Relaxed structures: Y2Sc3In3N8

In Y2Sc3In3N8, one Y atom in 4 was replaced by Lu or Pb. All runs used one cell of 32 atoms, in which the atoms and the lattice relaxed.

Y2Sc3In3N8 (C2/m), relaxed in r2SCAN+rVV10:
{"group": "C2/m", "cell": {"a": 10.346, "b": 4.671, "c": 9.36, "beta": 116.68}, "sites": [["In", "2d", 0, 0.5, 0.5], ["In", "4i", 0.2499, 0, 0.1262], ["N", "2a", 0, 0, 0], ["N", "2c", 0, 0, 0.5], ["N", "4i", 0.0071, 0.5, 0.2432], ["N", "4i", 0.2429, 0.5, 0.1273], ["N", "4i", 0.2458, 0.5, 0.6157], ["Sc", "2b", 0, 0.5, 0], ["Sc", "4i", 0.2491, 0.5, 0.3757], ["Y", "4i", 0.002, 0, 0.7513]]}

Lu substituting for Y in Y2Sc3In3N8 (C2/m), 1 in 4, relaxed in r2SCAN:
32
Lattice="5.176 2.3348 -0.0019 -5.1762 7.0049 0.0021 0.9855 -2.3347 8.3613" pbc="T T T"
In 2.057 4.669 1.048
N 1.981 2.335 1.063
N -3.194 4.67 1.062
In -3.12 7.005 1.056
N -0.945 2.335 2.034
N -0.944 7.005 2.033
Y 4.112 2.335 2.082
Y -1.061 4.669 2.077
Sc 1.001 7.005 3.144
N 1.02 0.001 3.214
Sc 1.006 2.334 3.154
N 1.019 4.668 3.211
In 3.078 0.003 4.189
N 3.071 2.34 4.207
N -2.094 4.665 4.182
In 3.079 4.668 4.185
Sc -0.028 0.013 5.231
N -0.009 2.335 5.161
Sc -0.013 4.657 5.222
N -0.033 7.005 5.15
N 1.936 0.025 6.325
Lu 2.045 2.333 6.281
N 1.941 4.645 6.32
Y -3.131 4.672 6.283
In 4.101 0.004 7.304
In -1.074 2.331 7.303
N 4.15 2.336 7.283
N -0.996 4.669 7.294
N 0.996 2.333 8.335
N 0.983 -2.331 8.36
Sc 0.989 0.01 8.357
Sc 0.99 4.66 8.354

Lu substituting for Y in Y2Sc3In3N8 (C2/m), 1 in 4, relaxed in PBEsol:
32
Lattice="5.1512 2.3214 -0.001 -5.1513 6.9646 0.0012 0.9822 -2.3213 8.3229" pbc="T T T"
In 2.047 4.642 1.046
N 1.97 2.322 1.065
N -3.179 4.643 1.065
In -3.106 6.965 1.053
N -0.924 2.322 2.019
N -0.924 6.965 2.017
Y 4.09 2.322 2.073
Y -1.057 4.643 2.065
Sc 1 2.321 3.14
Sc 0.996 6.965 3.131
N 1.003 0.001 3.204
N 1.002 4.642 3.2
In 3.064 0.002 4.17
N 3.057 2.326 4.188
N -2.083 4.638 4.161
In 3.065 4.641 4.166
N 0.003 2.322 5.133
N -0.02 6.965 5.123
Sc -0.026 0.012 5.205
Sc -0.011 4.631 5.196
N 1.914 0.024 6.301
Lu 2.038 2.32 6.253
Y -3.114 4.645 6.255
N 1.919 4.619 6.297
N 4.132 2.323 7.243
In 4.084 0.004 7.269
In -1.067 2.319 7.268
N -0.989 4.642 7.253
N 0.98 -2.318 8.322
Sc 0.984 0.01 8.319
N 0.992 2.32 8.298
Sc 0.986 4.633 8.316

Lu substituting for Y in Y2Sc3In3N8 (C2/m), 1 in 4, relaxed in r2SCAN+rVV10:
32
Lattice="5.1642 2.3288 -0.0009 -5.1643 6.9868 0.0012 0.9848 -2.3287 8.3408" pbc="T T T"
In 2.053 4.657 1.046
N 1.976 2.329 1.06
N -3.186 4.658 1.059
In -3.112 6.987 1.053
N -0.943 2.329 2.03
N -0.942 6.987 2.028
Y 4.102 2.329 2.078
Y -1.059 4.658 2.071
Sc 1.005 2.328 3.146
Sc 1 6.987 3.136
N 1.018 0.001 3.206
N 1.017 4.656 3.202
In 3.072 0.003 4.179
N 3.065 2.334 4.198
N -2.088 4.653 4.171
In 3.073 4.656 4.175
N -0.008 2.329 5.149
N -0.032 6.987 5.138
Sc -0.028 0.012 5.218
Sc -0.013 4.645 5.209
N 1.933 0.026 6.309
Lu 2.042 2.327 6.266
N 1.939 4.633 6.305
Y -3.123 4.66 6.267
In 4.093 0.004 7.287
In -1.07 2.325 7.284
N 4.142 2.33 7.266
N -0.993 4.657 7.277
N 0.982 -2.325 8.339
Sc 0.987 0.01 8.337
N 0.995 2.327 8.314
Sc 0.989 4.648 8.334

Lu substituting for Y in Y2Sc3In3N8 (C2/m), 1 in 4, relaxed in HSE06:
32
Lattice="5.1597 2.3296 -0.0046 -5.1597 6.9889 0.0048 0.9779 -2.3295 8.3394" pbc="T T T"
In 2.052 4.659 1.046
N 1.974 2.33 1.06
N -3.184 4.659 1.063
In -3.109 6.989 1.056
N -0.948 2.33 2.028
N -0.947 6.989 2.027
Y 4.098 2.33 2.073
Y -1.059 4.659 2.072
Sc 1.002 2.329 3.143
Sc 0.998 6.989 3.135
N 1.016 0.002 3.205
N 1.015 4.658 3.202
In 3.067 0.002 4.175
N 3.062 2.334 4.188
N -2.09 4.655 4.172
In 3.067 4.658 4.172
N -0.019 2.329 5.145
N -0.037 6.989 5.137
Sc -0.031 0.011 5.215
Sc -0.018 4.649 5.208
N 1.93 0.019 6.309
Lu 2.036 2.329 6.265
N 1.934 4.64 6.305
Y -3.124 4.661 6.27
In 4.084 0.003 7.283
In -1.075 2.327 7.285
N 4.141 2.331 7.264
N -0.997 4.658 7.276
N 0.976 -2.327 8.338
Sc 0.98 0.008 8.336
N 0.986 2.328 8.319
Sc 0.981 4.651 8.334

Pb substituting for Y in Y2Sc3In3N8 (C2/m), 1 in 4, relaxed in r2SCAN:
32
Lattice="5.2016 2.3443 -0.0031 -5.2025 7.0348 0.0052 0.9878 -2.343 8.4063" pbc="T T T"
Sc 0.02 2.358 0.019
N -5.192 7.034 0.01
Sc 0.003 7.021 0.014
N -0.009 4.695 0.056
N 1.997 2.352 1.055
N -3.211 4.684 1.075
In 2.081 4.691 1.061
In -3.129 7.034 1.062
N -0.939 2.345 2.037
N -0.945 7.035 2.043
Y 4.137 2.345 2.073
Y -1.073 4.689 2.109
N 1.021 0.01 3.236
Sc 1 2.335 3.166
N 1.017 4.676 3.249
Sc 1 7.047 3.171
N 3.118 2.33 4.143
N -2.117 4.7 4.2
In 3.06 4.699 4.187
In -2.107 7.027 4.202
Sc -0.049 0.014 5.246
N -0.13 2.336 5.157
N -0.042 7.042 5.18
Sc -0.029 4.678 5.258
N 1.988 -0.05 6.346
Pb 2.035 2.34 6.308
Y -3.153 4.696 6.326
N 1.951 4.747 6.354
In 4.139 -0.003 7.338
N -0.989 4.679 7.338
In -1.091 2.35 7.35
N 4.252 2.36 7.357

Pb substituting for Y in Y2Sc3In3N8 (C2/m), 1 in 4, relaxed in PBEsol:
32
Lattice="5.1775 2.3313 -0.0024 -5.1792 6.9974 0.0043 0.9847 -2.3306 8.3657" pbc="T T T"
Sc 0.02 2.344 0.019
N -5.168 6.996 0.011
Sc 0.002 6.986 0.015
N -0.011 4.668 0.054
N 1.985 2.339 1.06
N -3.197 4.659 1.076
In 2.07 4.665 1.06
In -3.116 6.996 1.059
N -0.917 2.331 2.022
N -0.923 6.998 2.026
Y 4.114 2.332 2.062
Y -1.07 4.664 2.097
N 1.004 0.011 3.225
Sc 0.99 2.322 3.151
N 1.001 4.65 3.236
Sc 0.995 7.01 3.156
N 3.113 2.316 4.126
N -2.105 4.677 4.178
In 3.044 4.676 4.167
In -2.096 6.987 4.179
N -0.123 2.325 5.13
N -0.027 7.004 5.15
Sc -0.047 0.011 5.215
Sc -0.028 4.656 5.231
N 1.968 -0.052 6.321
Pb 2.024 2.327 6.277
Y -3.135 4.672 6.296
N 1.931 4.725 6.327
In 4.123 -0.005 7.301
In -1.087 2.339 7.313
N 4.23 2.344 7.318
N -0.983 4.656 7.295

Pb substituting for Y in Y2Sc3In3N8 (C2/m), 1 in 4, relaxed in r2SCAN+rVV10:
32
Lattice="5.1893 2.3383 -0.0019 -5.1903 7.0171 0.0039 0.9875 -2.3371 8.3838" pbc="T T T"
Sc 0.02 2.352 0.017
N -5.179 7.015 0.009
Sc 0.003 7.005 0.013
N -0.01 4.682 0.054
N 1.992 2.346 1.053
N -3.203 4.672 1.071
In 2.076 4.679 1.059
In -3.121 7.016 1.059
N -0.937 2.338 2.032
N -0.943 7.017 2.038
Y 4.128 2.34 2.068
Y -1.07 4.677 2.103
N 1.02 0.01 3.227
Sc 0.999 2.33 3.158
N 1.016 4.665 3.239
Sc 0.999 7.029 3.162
N 3.111 2.325 4.135
N -2.111 4.688 4.188
In 3.055 4.687 4.176
In -2.101 7.009 4.189
N -0.126 2.331 5.145
Sc -0.048 0.013 5.233
Sc -0.028 4.667 5.244
N -0.041 7.024 5.167
N 1.983 -0.049 6.329
Pb 2.031 2.335 6.291
Y -3.143 4.684 6.307
N 1.948 4.734 6.338
In 4.131 -0.002 7.319
In -1.088 2.344 7.33
N 4.241 2.353 7.339
N -0.986 4.668 7.318

Pb substituting for Y in Y2Sc3In3N8 (C2/m), 1 in 4, relaxed in HSE06:
32
Lattice="5.1813 2.3374 -0.0056 -5.1822 7.0144 0.0077 0.9799 -2.3362 8.3794" pbc="T T T"
Sc 0.021 2.352 0.015
N -5.171 7.013 0.012
Sc 0.004 7.002 0.011
N -0.006 4.68 0.052
N 1.989 2.345 1.053
N -3.199 4.67 1.075
In 2.074 4.677 1.057
In -3.115 7.013 1.06
N -0.944 2.338 2.029
N -0.949 7.014 2.037
Y 4.122 2.339 2.062
Y -1.068 4.675 2.102
N 1.017 0.011 3.224
Sc 0.998 2.327 3.156
N 1.013 4.664 3.239
Sc 0.996 7.026 3.16
N 3.101 2.323 4.134
N -2.112 4.687 4.188
In 3.048 4.685 4.171
In -2.1 7.007 4.187
N -0.127 2.33 5.143
Sc -0.055 0.013 5.23
Sc -0.031 4.664 5.242
N -0.046 7.022 5.165
N 1.977 -0.043 6.331
Pb 2.024 2.333 6.288
Y -3.142 4.683 6.306
N 1.941 4.727 6.339
In 4.119 -0.002 7.312
In -1.092 2.343 7.328
N 4.226 2.352 7.327
N -0.99 4.665 7.314
